Relaxed structures: GeBiSb3Te7

In GeBiSb3Te7, every Te atom was replaced by S or Se. Each began in the structure of GeBiSb3Te7, and the atoms and the lattice relaxed within its symmetry.

GeBiSb3Se7 (P3m1), relaxed in rev-vdW-DF2 (VASP):
{"group": "P3m1", "cell": {"a": 4.071, "c": 22.346}, "sites": [["Bi", "1c", "2/3", "1/3", 0.915], ["Ge", "1a", 0, 0, 0.4993], ["Sb", "1b", "1/3", "2/3", 0.0876], ["Sb", "1b", "1/3", "2/3", 0.3434], ["Sb", "1c", "2/3", "1/3", 0.6551], ["Se", "1a", 0, 0, 0.0037], ["Se", "1a", 0, 0, 0.2737], ["Se", "1a", 0, 0, 0.7247], ["Se", "1b", "1/3", "2/3", 0.5703], ["Se", "1b", "1/3", "2/3", 0.8418], ["Se", "1c", "2/3", "1/3", 0.1574], ["Se", "1c", "2/3", "1/3", 0.428]]}
